Relaxed structures: PdSe

In PdSe, one Pd atom in 16 (site 2 of 3) was replaced by Fe or Ga. All runs used one cell of 32 atoms, in which the atoms and the lattice relaxed.

PdSe (P42/m), relaxed in PBEsol:
{"group": "P4_2/m", "cell": {"a": 6.713, "c": 6.913}, "sites": [["Pd", "2c", 0, 0.5, 0], ["Pd", "2e", 0, 0, 0.25], ["Pd", "4j", 0.2624, 0.5284, 0.5], ["Se", "8k", 0.1953, 0.3068, 0.2284]]}

Fe substituting for Pd (site 2 of 3) in PdSe (P42/m), 1 in 16, spin-polarized, relaxed in PBEsol:
{"group": "I-4", "cell": {"a": 9.461, "c": 13.86}, "sites": [["Fe", "2a", 0, 0, 0], ["Pd", "2b", 0, 0, 0.5], ["Pd", "4e", 0, 0, 0.2517], ["Pd", "8g", 0.1039, 0.3653, 0.1248], ["Pd", "8g", 0.1061, 0.3686, 0.6246], ["Pd", "8g", 0.248, 0.2494, 0.8752], ["Se", "8g", 0.0542, 0.7554, 0.0104], ["Se", "8g", 0.0553, 0.7481, 0.7381], ["Se", "8g", 0.0553, 0.7478, 0.5107], ["Se", "8g", 0.0561, 0.7486, 0.24]]}

Ga substituting for Pd (site 2 of 3) in PdSe (P42/m), 1 in 16, relaxed in PBEsol:
32
Lattice="-6.7329 6.7672 0 -6.7269 -6.7612 0 6.7299 -0.003 6.8978" pbc="T T T"
Pd -6.711 -3.349 0.03
Pd -9.888 -1.812 0.037
Pd -3.213 -1.831 0.017
Pd -10.273 1.846 0.017
Pd -3.599 1.827 0.037
Pd -6.776 3.364 0.03
Ga -0.013 0.005 1.023
Se -5.374 -4.625 1.601
Se -8.031 -2.07 1.613
Se -1.379 -2.127 1.601
Se -5.456 2.086 1.613
Pd -6.743 0.008 1.732
Se -4.675 -1.299 1.909
Se -8.811 1.315 1.909
Se -2.092 1.336 1.861
Se -4.668 5.441 1.861
Pd -1.768 -3.607 3.496
Pd -4.986 -3.145 3.496
Pd -3.349 0.004 3.471
Pd 3.322 0.006 3.471
Pd -1.721 3.162 3.462
Pd -5.038 3.615 3.462
Se -2.106 -5.456 5.081
Se -4.647 -1.296 5.081
Se 2.032 -1.307 5.054
Se -2.059 1.317 5.054
Se -1.312 -2.078 5.349
Pd -6.743 0.008 5.321
Pd -0.013 0.005 5.28
Se -5.418 2.112 5.349
Se 1.285 2.088 5.349
Se -1.342 4.665 5.349
